Cubic Sr4Ag3AuBi4 from first principles

Sr4Ag3AuBi4 was modelled from SrAuBi (F-43m) by replacing 75% of the Au by Ag in an ordered pattern.

Structure relaxed by r2SCAN in our DFT code. Relaxed separately: PBEsol (our DFT code), the machine-learned potential SevenNet-l3i5 and BLYP (VASP).

Computing times, on virtual CPUs of a shared AMD EPYC server
Method | k-points | One run
r2SCAN (our DFT code) | 5×5×5 | 1.9 min on 1 CPU
PBEsol (our DFT code) | 5×5×5 | 68 s on 1 CPU
BLYP (VASP) | 5×5×5 | not given
r2SCAN+rVV10 (our DFT code) | 5×5×5 | 1.7 min on 2 CPUs
HSE06 (our DFT code) | 5×5×5 | 3.3 min on 8 CPUs
SevenNet-l3i5 | n/a | under 1 s on 1 CPU
One run is the wall time to compute the 12-atom cell from scratch, at fixed geometry with those k-points, plus any analysis of its bands, orbitals and charges, which differs between methods.

{"space_group": "P-43m (No. 215)", "abc_angstrom": [7.154, 7.154, 7.154], "angles": [90, 90, 90], "sites": [["Sr", "4e", 0.2529, 0.2529, 0.7471], ["Au", "1b", 0.5, 0.5, 0.5], ["Ag", "3d", 0, 0, 0.5], ["Bi", "4e", 0.2488, 0.2488, 0.2488]]}

Property | r2SCAN | PBEsol | SevenNet-l3i5 | BLYP
Formation energy (eV/atom) | −0.688 | −0.604 | −0.616 | −0.692
Volume per atom (Å³) | 30.51 | 29.40 | 31.11 | 33.49
Bulk modulus (GPa) | 44 | 46 | 43 | n/a
Shear modulus (GPa) | 19 | 21 | 8 | n/a
Debye temperature from elasticity (K) | 166 | 174 | 111 | n/a

It has no band gap in r2SCAN. It has none in HSE06 either.

At 0 K, PBEsol finds no imaginary vibration at the zone centre.